Relaxed structures: MgSe

In MgSe, one Se atom in 27 was replaced by S, Cl or Bi. All runs used one cell of 54 atoms, in which the atoms and the lattice relaxed.

MgSe (F-43m), relaxed in BEEF-vdW (VASP):
{"group": "F-43m", "cell": {"a": 6.011}, "sites": [["Mg", "4a", 0, 0, 0], ["Se", "4d", 0.25, 0.25, 0.75]]}

MgSe (F-43m), relaxed in r2SCAN+D4 (our DFT code):
{"group": "F-43m", "cell": {"a": 5.928}, "sites": [["Mg", "4a", 0, 0, 0], ["Se", "4d", 0.25, 0.25, 0.75]]}

MgSe (F-43m), relaxed in HISS (our DFT code):
{"group": "F-43m", "cell": {"a": 5.938}, "sites": [["Mg", "4a", 0, 0, 0], ["Se", "4d", 0.25, 0.25, 0.75]]}

S substituting for Se in MgSe (F-43m), 1 in 27, relaxed in r2SCAN (our DFT code):
{"group": "F-43m", "cell": {"a": 17.809}, "sites": [["Mg", "4a", 0, 0, 0], ["Mg", "16e", 0.1667, 0.1667, 0.3333], ["Mg", "16e", 0.1695, 0.1695, 0.6695], ["Mg", "24f", 0, 0, 0.3332], ["Mg", "48h", 0.0002, 0.1667, 0.8333], ["S", "4d", 0.25, 0.25, 0.75], ["Se", "16e", 0.0833, 0.0833, 0.0833], ["Se", "16e", 0.0834, 0.0834, 0.4166], ["Se", "24g", 0.0833, 0.25, 0.25], ["Se", "48h", 0.0841, 0.0841, 0.7497]]}

S substituting for Se in MgSe (F-43m), 1 in 27, relaxed in PBEsol (our DFT code):
{"group": "F-43m", "cell": {"a": 17.779}, "sites": [["Mg", "4a", 0, 0, 0], ["Mg", "16e", 0.1667, 0.1667, 0.3333], ["Mg", "16e", 0.1696, 0.1696, 0.6696], ["Mg", "24f", 0, 0, 0.3332], ["Mg", "48h", 0.0002, 0.1666, 0.8334], ["S", "4d", 0.25, 0.25, 0.75], ["Se", "16e", 0.0834, 0.0834, 0.0834], ["Se", "16e", 0.0834, 0.0834, 0.4166], ["Se", "24g", 0.0832, 0.25, 0.25], ["Se", "48h", 0.0841, 0.0841, 0.7496]]}

S substituting for Se in MgSe (F-43m), 1 in 27, relaxed in BEEF-vdW (VASP):
{"group": "F-43m", "cell": {"a": 17.998}, "sites": [["Mg", "4a", 0, 0, 0], ["Mg", "16e", 0.1667, 0.1667, 0.3333], ["Mg", "16e", 0.1697, 0.1697, 0.6697], ["Mg", "24f", 0, 0, 0.3332], ["Mg", "48h", 0.0002, 0.1667, 0.8333], ["S", "4d", 0.25, 0.25, 0.75], ["Se", "16e", 0.0834, 0.0834, 0.0834], ["Se", "16e", 0.0834, 0.0834, 0.4166], ["Se", "24g", 0.0833, 0.25, 0.25], ["Se", "48h", 0.0842, 0.0842, 0.7497]]}

S substituting for Se in MgSe (F-43m), 1 in 27, relaxed in r2SCAN+D4 (our DFT code):
{"group": "F-43m", "cell": {"a": 17.751}, "sites": [["Mg", "4a", 0, 0, 0], ["Mg", "16e", 0.1667, 0.1667, 0.3333], ["Mg", "16e", 0.1695, 0.1695, 0.6695], ["Mg", "24f", 0, 0, 0.3332], ["Mg", "48h", 0.0002, 0.1667, 0.8333], ["S", "4d", 0.25, 0.25, 0.75], ["Se", "16e", 0.0834, 0.0834, 0.0834], ["Se", "16e", 0.0834, 0.0834, 0.4166], ["Se", "24g", 0.0833, 0.25, 0.25], ["Se", "48h", 0.0841, 0.0841, 0.7497]]}

S substituting for Se in MgSe (F-43m), 1 in 27, relaxed in HISS (our DFT code):
{"group": "F-43m", "cell": {"a": 17.782}, "sites": [["Mg", "4a", 0, 0, 0], ["Mg", "16e", 0.1667, 0.1667, 0.3333], ["Mg", "16e", 0.1696, 0.1696, 0.6696], ["Mg", "24f", 0, 0, 0.3332], ["Mg", "48h", 0.0002, 0.1667, 0.8333], ["S", "4d", 0.25, 0.25, 0.75], ["Se", "16e", 0.0833, 0.0833, 0.0833], ["Se", "16e", 0.0834, 0.0834, 0.4166], ["Se", "24g", 0.0833, 0.25, 0.25], ["Se", "48h", 0.0841, 0.0841, 0.7497]]}

S substituting for Se in MgSe (F-43m), 1 in 27, relaxed in HSE06 (VASP):
{"group": "F-43m", "cell": {"a": 17.8}, "sites": [["Mg", "4a", 0, 0, 0], ["Mg", "16e", 0.1667, 0.1667, 0.3333], ["Mg", "16e", 0.1696, 0.1696, 0.6696], ["Mg", "24f", 0, 0, 0.3332], ["Mg", "48h", 0.0002, 0.1667, 0.8333], ["S", "4d", 0.25, 0.25, 0.75], ["Se", "16e", 0.0833, 0.0833, 0.0833], ["Se", "16e", 0.0834, 0.0834, 0.4166], ["Se", "24g", 0.0833, 0.25, 0.25], ["Se", "48h", 0.0841, 0.0841, 0.7497]]}

Cl substituting for Se in MgSe (F-43m), 1 in 27, relaxed in r2SCAN (our DFT code):
{"group": "F-43m", "cell": {"a": 17.837}, "sites": [["Cl", "4d", 0.25, 0.25, 0.75], ["Mg", "4a", 0, 0, 0], ["Mg", "16e", 0.163, 0.163, 0.663], ["Mg", "16e", 0.1667, 0.1667, 0.3333], ["Mg", "24f", 0, 0, 0.3335], ["Mg", "48h", 0.0011, 0.1668, 0.1668], ["Se", "16e", 0.0832, 0.0832, 0.0832], ["Se", "16e", 0.0833, 0.0833, 0.4167], ["Se", "24g", 0.0836, 0.25, 0.25], ["Se", "48h", 0.0838, 0.0838, 0.7508]]}

Cl substituting for Se in MgSe (F-43m), 1 in 27, relaxed in PBEsol (our DFT code):
{"group": "F-43m", "cell": {"a": 17.805}, "sites": [["Cl", "4d", 0.25, 0.25, 0.75], ["Mg", "4a", 0, 0, 0], ["Mg", "16e", 0.1632, 0.1632, 0.6632], ["Mg", "16e", 0.1667, 0.1667, 0.3333], ["Mg", "24f", 0, 0, 0.3335], ["Mg", "48h", 0.0012, 0.1668, 0.1668], ["Se", "16e", 0.0832, 0.0832, 0.0832], ["Se", "16e", 0.0833, 0.0833, 0.4167], ["Se", "24g", 0.0836, 0.25, 0.25], ["Se", "48h", 0.0838, 0.0838, 0.7508]]}

Cl substituting for Se in MgSe (F-43m), 1 in 27, relaxed in BEEF-vdW (VASP):
{"group": "F-43m", "cell": {"a": 18.08}, "sites": [["Cl", "4d", 0.25, 0.25, 0.75], ["Mg", "4a", 0, 0, 0], ["Mg", "16e", 0.1637, 0.1637, 0.6637], ["Mg", "16e", 0.1667, 0.1667, 0.3333], ["Mg", "24f", 0, 0, 0.3333], ["Mg", "48h", 0.0008, 0.1668, 0.1668], ["Se", "16e", 0.0833, 0.0833, 0.0833], ["Se", "16e", 0.0833, 0.0833, 0.4167], ["Se", "24g", 0.0836, 0.25, 0.25], ["Se", "48h", 0.0836, 0.0836, 0.7506]]}

Cl substituting for Se in MgSe (F-43m), 1 in 27, relaxed in r2SCAN+D4 (our DFT code):
{"group": "F-43m", "cell": {"a": 17.778}, "sites": [["Cl", "4d", 0.25, 0.25, 0.75], ["Mg", "4a", 0, 0, 0], ["Mg", "16e", 0.1631, 0.1631, 0.6631], ["Mg", "16e", 0.1667, 0.1667, 0.3333], ["Mg", "24f", 0, 0, 0.3335], ["Mg", "48h", 0.0011, 0.1668, 0.1668], ["Se", "16e", 0.0832, 0.0832, 0.0832], ["Se", "16e", "1/12", "1/12", "5/12"], ["Se", "24g", 0.0836, 0.25, 0.25], ["Se", "48h", 0.0838, 0.0838, 0.7508]]}

Cl substituting for Se in MgSe (F-43m), 1 in 27, relaxed in HSE06 (VASP):
{"group": "F-43m", "cell": {"a": 17.831}, "sites": [["Cl", "4d", 0.25, 0.25, 0.75], ["Mg", "4a", 0, 0, 0], ["Mg", "16e", 0.1627, 0.1627, 0.6627], ["Mg", "16e", 0.1667, 0.1667, 0.3333], ["Mg", "24f", 0, 0, 0.3336], ["Mg", "48h", 0.0011, 0.1668, 0.1668], ["Se", "16e", 0.0832, 0.0832, 0.0832], ["Se", "16e", 0.0833, 0.0833, 0.4167], ["Se", "24g", 0.0836, 0.25, 0.25], ["Se", "48h", 0.0838, 0.0838, 0.7508]]}

Bi substituting for Se in MgSe (F-43m), 1 in 27, spin-polarized, relaxed in r2SCAN (our DFT code):
{"group": "F-43m", "cell": {"a": 17.923}, "sites": [["Bi", "4d", 0.25, 0.25, 0.75], ["Mg", "4a", 0, 0, 0], ["Mg", "16e", 0.1596, 0.1596, 0.6596], ["Mg", "16e", 0.1666, 0.1666, 0.3334], ["Mg", "24f", 0, 0, 0.3337], ["Mg", "48h", 0.0005, 0.1667, 0.1667], ["Se", "16e", 0.0833, 0.0833, 0.4168], ["Se", "16e", 0.0833, 0.0833, 0.0833], ["Se", "24g", 0.0835, 0.25, 0.25], ["Se", "48h", 0.0814, 0.0814, 0.7508]]}

Bi substituting for Se in MgSe (F-43m), 1 in 27, spin-polarized, relaxed in PBEsol (our DFT code):
{"group": "F-43m", "cell": {"a": 17.891}, "sites": [["Bi", "4d", 0.25, 0.25, 0.75], ["Mg", "4a", 0, 0, 0], ["Mg", "16e", 0.1595, 0.1595, 0.6595], ["Mg", "16e", 0.1666, 0.1666, 0.3334], ["Mg", "24f", 0, 0, 0.3337], ["Mg", "48h", 0.0005, 0.1668, 0.1668], ["Se", "16e", 0.0833, 0.0833, 0.4167], ["Se", "16e", 0.0833, 0.0833, 0.0833], ["Se", "24g", 0.0836, 0.25, 0.25], ["Se", "48h", 0.0814, 0.0814, 0.7509]]}

Bi substituting for Se in MgSe (F-43m), 1 in 27, spin-polarized, relaxed in BEEF-vdW (VASP):
{"group": "F-43m", "cell": {"a": 18.12}, "sites": [["Bi", "4d", 0.25, 0.25, 0.75], ["Mg", "4a", 0, 0, 0], ["Mg", "16e", 0.1596, 0.1596, 0.6596], ["Mg", "16e", 0.1666, 0.1666, 0.3334], ["Mg", "24f", 0, 0, 0.3337], ["Mg", "48h", 0.0005, 0.1667, 0.1667], ["Se", "16e", 0.0833, 0.0833, 0.4167], ["Se", "16e", 0.0833, 0.0833, 0.0833], ["Se", "24g", 0.0835, 0.25, 0.25], ["Se", "48h", 0.0814, 0.0814, 0.7508]]}

Bi substituting for Se in MgSe (F-43m), 1 in 27, spin-polarized, relaxed in r2SCAN+D4 (our DFT code):
{"group": "F-43m", "cell": {"a": 17.864}, "sites": [["Bi", "4d", 0.25, 0.25, 0.75], ["Mg", "4a", 0, 0, 0], ["Mg", "16e", 0.1596, 0.1596, 0.6596], ["Mg", "16e", 0.1666, 0.1666, 0.3334], ["Mg", "24f", 0, 0, 0.3337], ["Mg", "48h", 0.0005, 0.1667, 0.1667], ["Se", "16e", 0.0833, 0.0833, 0.4167], ["Se", "16e", 0.0833, 0.0833, 0.0833], ["Se", "24g", 0.0835, 0.25, 0.25], ["Se", "48h", 0.0814, 0.0814, 0.7508]]}

Bi substituting for Se in MgSe (F-43m), 1 in 27, spin-polarized, relaxed in HSE06 (VASP):
{"group": "F-43m", "cell": {"a": 17.915}, "sites": [["Bi", "4d", 0.25, 0.25, 0.75], ["Mg", "4a", 0, 0, 0], ["Mg", "16e", 0.1593, 0.1593, 0.6593], ["Mg", "16e", 0.1666, 0.1666, 0.3334], ["Mg", "24f", 0, 0, 0.3336], ["Mg", "48h", 0.0005, 0.1667, 0.1667], ["Se", "16e", 0.0832, 0.0832, 0.4168], ["Se", "16e", 0.0833, 0.0833, 0.0833], ["Se", "24g", 0.0835, 0.25, 0.25], ["Se", "48h", 0.0814, 0.0814, 0.7508]]}
